Relaxed structures: VWRhPt

In VWRhPt, every Pt atom was replaced by Ni, Pd, Ag or Au. Each began in the structure of VWRhPt, and the atoms and the lattice relaxed within its symmetry.

VWRhPt (Pmmm), relaxed in PBEsol (our DFT code):
{"group": "Pmmm", "cell": {"a": 3.775, "b": 3.831, "c": 3.897}, "sites": [["Pt", "1d", 0.5, 0, 0.5], ["Rh", "1g", 0, 0.5, 0.5], ["V", "1a", 0, 0, 0], ["W", "1f", 0.5, 0.5, 0]]}

VWRhPt (Pmmm), relaxed in LDA (VASP):
{"group": "Pmmm", "cell": {"a": 3.752, "b": 3.813, "c": 3.88}, "sites": [["Pt", "1d", 0.5, 0, 0.5], ["Rh", "1g", 0, 0.5, 0.5], ["V", "1a", 0, 0, 0], ["W", "1f", 0.5, 0.5, 0]]}

VWRhPt (Pmmm), relaxed in mBEEF (VASP):
{"group": "Pmmm", "cell": {"a": 3.77, "b": 3.808, "c": 3.885}, "sites": [["Pt", "1d", 0.5, 0, 0.5], ["Rh", "1g", 0, 0.5, 0.5], ["V", "1a", 0, 0, 0], ["W", "1f", 0.5, 0.5, 0]]}

VWRhPt (Pmmm), relaxed in HSE12 (our DFT code):
{"group": "Pmmm", "cell": {"a": 3.771, "b": 3.827, "c": 3.9}, "sites": [["Pt", "1d", 0.5, 0, 0.5], ["Rh", "1g", 0, 0.5, 0.5], ["V", "1a", 0, 0, 0], ["W", "1f", 0.5, 0.5, 0]]}

VWRhNi (Pmmm), relaxed in LDA (VASP):
{"group": "Pmmm", "cell": {"a": 3.61, "b": 3.723, "c": 3.79}, "sites": [["Ni", "1g", 0, 0.5, 0.5], ["Rh", "1d", 0.5, 0, 0.5], ["V", "1a", 0, 0, 0], ["W", "1f", 0.5, 0.5, 0]]}

VWRhNi (Pmmm), relaxed in r2SCAN (our DFT code):
{"group": "Pmmm", "cell": {"a": 3.644, "b": 3.767, "c": 3.834}, "sites": [["Ni", "1g", 0, 0.5, 0.5], ["Rh", "1d", 0.5, 0, 0.5], ["V", "1a", 0, 0, 0], ["W", "1f", 0.5, 0.5, 0]]}

VWRhNi (Pmmm), relaxed in mBEEF (VASP):
{"group": "Pmmm", "cell": {"a": 3.623, "b": 3.751, "c": 3.813}, "sites": [["Ni", "1g", 0, 0.5, 0.5], ["Rh", "1d", 0.5, 0, 0.5], ["V", "1a", 0, 0, 0], ["W", "1f", 0.5, 0.5, 0]]}

VWRhNi (Pmmm), relaxed in HSE06 (our DFT code):
{"group": "Pmmm", "cell": {"a": 3.62, "b": 3.757, "c": 3.83}, "sites": [["Ni", "1g", 0, 0.5, 0.5], ["Rh", "1d", 0.5, 0, 0.5], ["V", "1a", 0, 0, 0], ["W", "1f", 0.5, 0.5, 0]]}

VWRhNi (Pmmm), relaxed in HSE12 (our DFT code):
{"group": "Pmmm", "cell": {"a": 3.609, "b": 3.751, "c": 3.831}, "sites": [["Ni", "1g", 0, 0.5, 0.5], ["Rh", "1d", 0.5, 0, 0.5], ["V", "1a", 0, 0, 0], ["W", "1f", 0.5, 0.5, 0]]}

VWRhPd (Pmmm), relaxed in LDA (VASP):
{"group": "Pmmm", "cell": {"a": 3.724, "b": 3.797, "c": 3.884}, "sites": [["Pd", "1d", 0.5, 0, 0.5], ["Rh", "1g", 0, 0.5, 0.5], ["V", "1a", 0, 0, 0], ["W", "1f", 0.5, 0.5, 0]]}

VWRhPd (Pmmm), relaxed in r2SCAN (our DFT code):
{"group": "Pmmm", "cell": {"a": 3.761, "b": 3.845, "c": 3.928}, "sites": [["Pd", "1d", 0.5, 0, 0.5], ["Rh", "1g", 0, 0.5, 0.5], ["V", "1a", 0, 0, 0], ["W", "1f", 0.5, 0.5, 0]]}

VWRhPd (Pmmm), relaxed in mBEEF (VASP):
{"group": "Pmmm", "cell": {"a": 3.748, "b": 3.811, "c": 3.9}, "sites": [["Pd", "1d", 0.5, 0, 0.5], ["Rh", "1g", 0, 0.5, 0.5], ["V", "1a", 0, 0, 0], ["W", "1f", 0.5, 0.5, 0]]}

VWRhPd (Pmmm), relaxed in HSE06 (our DFT code):
{"group": "Pmmm", "cell": {"a": 3.751, "b": 3.825, "c": 3.914}, "sites": [["Pd", "1d", 0.5, 0, 0.5], ["Rh", "1g", 0, 0.5, 0.5], ["V", "1a", 0, 0, 0], ["W", "1f", 0.5, 0.5, 0]]}

VWRhPd (Pmmm), relaxed in HSE12 (our DFT code):
{"group": "Pmmm", "cell": {"a": 3.744, "b": 3.821, "c": 3.91}, "sites": [["Pd", "1d", 0.5, 0, 0.5], ["Rh", "1g", 0, 0.5, 0.5], ["V", "1a", 0, 0, 0], ["W", "1f", 0.5, 0.5, 0]]}

VWRhAg (Pmmm), unstable to distortion according to a learned potential, relaxed in LDA (VASP):
{"group": "Pmmm", "cell": {"a": 3.671, "b": 3.859, "c": 3.99}, "sites": [["Ag", "1d", 0.5, 0, 0.5], ["Rh", "1g", 0, 0.5, 0.5], ["V", "1a", 0, 0, 0], ["W", "1f", 0.5, 0.5, 0]]}

VWRhAg (Pmmm), unstable to distortion according to a learned potential, relaxed in r2SCAN (our DFT code):
{"group": "Pmmm", "cell": {"a": 3.706, "b": 3.914, "c": 4.048}, "sites": [["Ag", "1d", 0.5, 0, 0.5], ["Rh", "1g", 0, 0.5, 0.5], ["V", "1a", 0, 0, 0], ["W", "1f", 0.5, 0.5, 0]]}

VWRhAg (Pmmm), unstable to distortion according to a learned potential, relaxed in mBEEF (VASP):
{"group": "Pmmm", "cell": {"a": 3.713, "b": 3.879, "c": 4.013}, "sites": [["Ag", "1d", 0.5, 0, 0.5], ["Rh", "1g", 0, 0.5, 0.5], ["V", "1a", 0, 0, 0], ["W", "1f", 0.5, 0.5, 0]]}

VWRhAg (Pmmm), unstable to distortion according to a learned potential, relaxed in HSE06 (our DFT code):
{"group": "Pmmm", "cell": {"a": 3.726, "b": 3.871, "c": 4.035}, "sites": [["Ag", "1d", 0.5, 0, 0.5], ["Rh", "1g", 0, 0.5, 0.5], ["V", "1a", 0, 0, 0], ["W", "1f", 0.5, 0.5, 0]]}

VWRhAg (Pmmm), unstable to distortion according to a learned potential, relaxed in HSE12 (our DFT code):
{"group": "Pmmm", "cell": {"a": 3.73, "b": 3.857, "c": 4.031}, "sites": [["Ag", "1d", 0.5, 0, 0.5], ["Rh", "1g", 0, 0.5, 0.5], ["V", "1a", 0, 0, 0], ["W", "1f", 0.5, 0.5, 0]]}

VWRhAu (Pmmm), relaxed in LDA (VASP):
{"group": "Pmmm", "cell": {"a": 3.711, "b": 3.843, "c": 3.997}, "sites": [["Au", "1d", 0.5, 0, 0.5], ["Rh", "1g", 0, 0.5, 0.5], ["V", "1a", 0, 0, 0], ["W", "1f", 0.5, 0.5, 0]]}

VWRhAu (Pmmm), relaxed in r2SCAN (our DFT code):
{"group": "Pmmm", "cell": {"a": 3.751, "b": 3.881, "c": 4.048}, "sites": [["Au", "1d", 0.5, 0, 0.5], ["Rh", "1g", 0, 0.5, 0.5], ["V", "1a", 0, 0, 0], ["W", "1f", 0.5, 0.5, 0]]}

VWRhAu (Pmmm), relaxed in mBEEF (VASP):
{"group": "Pmmm", "cell": {"a": 3.746, "b": 3.821, "c": 4.022}, "sites": [["Au", "1d", 0.5, 0, 0.5], ["Rh", "1g", 0, 0.5, 0.5], ["V", "1a", 0, 0, 0], ["W", "1f", 0.5, 0.5, 0]]}

VWRhAu (Pmmm), relaxed in HSE06 (our DFT code):
{"group": "Pmmm", "cell": {"a": 3.751, "b": 3.839, "c": 4.05}, "sites": [["Au", "1d", 0.5, 0, 0.5], ["Rh", "1g", 0, 0.5, 0.5], ["V", "1a", 0, 0, 0], ["W", "1f", 0.5, 0.5, 0]]}

VWRhAu (Pmmm), relaxed in HSE12 (our DFT code):
{"group": "Pmmm", "cell": {"a": 3.749, "b": 3.826, "c": 4.051}, "sites": [["Au", "1d", 0.5, 0, 0.5], ["Rh", "1g", 0, 0.5, 0.5], ["V", "1a", 0, 0, 0], ["W", "1f", 0.5, 0.5, 0]]}

VWRhNi (Pmmm), held on the lattice of VWRhPt, spin-polarized, relaxed in PBEsol (our DFT code):
{"group": "Pmmm", "cell": {"a": 3.775, "b": 3.831, "c": 3.897}, "sites": [["Ni", "1d", 0.5, 0, 0.5], ["Rh", "1g", 0, 0.5, 0.5], ["V", "1a", 0, 0, 0], ["W", "1f", 0.5, 0.5, 0]]}

VWRhNi (Pmmm), held on the lattice of VWRhPt, spin-polarized, relaxed in LDA (VASP):
{"group": "Pmmm", "cell": {"a": 3.753, "b": 3.813, "c": 3.88}, "sites": [["Ni", "1d", 0.5, 0, 0.5], ["Rh", "1g", 0, 0.5, 0.5], ["V", "1a", 0, 0, 0], ["W", "1f", 0.5, 0.5, 0]]}

VWRhNi (Pmmm), held on the lattice of VWRhPt, spin-polarized, relaxed in r2SCAN (our DFT code):
{"group": "Pmmm", "cell": {"a": 3.793, "b": 3.849, "c": 3.916}, "sites": [["Ni", "1d", 0.5, 0, 0.5], ["Rh", "1g", 0, 0.5, 0.5], ["V", "1a", 0, 0, 0], ["W", "1f", 0.5, 0.5, 0]]}

VWRhNi (Pmmm), held on the lattice of VWRhPt, spin-polarized, relaxed in mBEEF (VASP):
{"group": "Pmmm", "cell": {"a": 3.769, "b": 3.808, "c": 3.885}, "sites": [["Ni", "1d", 0.5, 0, 0.5], ["Rh", "1g", 0, 0.5, 0.5], ["V", "1a", 0, 0, 0], ["W", "1f", 0.5, 0.5, 0]]}

VWRhNi (Pmmm), held on the lattice of VWRhPt, spin-polarized, relaxed in HSE12 (our DFT code) (doubtful):
{"group": "Pmmm", "cell": {"a": 3.771, "b": 3.827, "c": 3.9}, "sites": [["Ni", "1d", 0.5, 0, 0.5], ["Rh", "1g", 0, 0.5, 0.5], ["V", "1a", 0, 0, 0], ["W", "1f", 0.5, 0.5, 0]]}
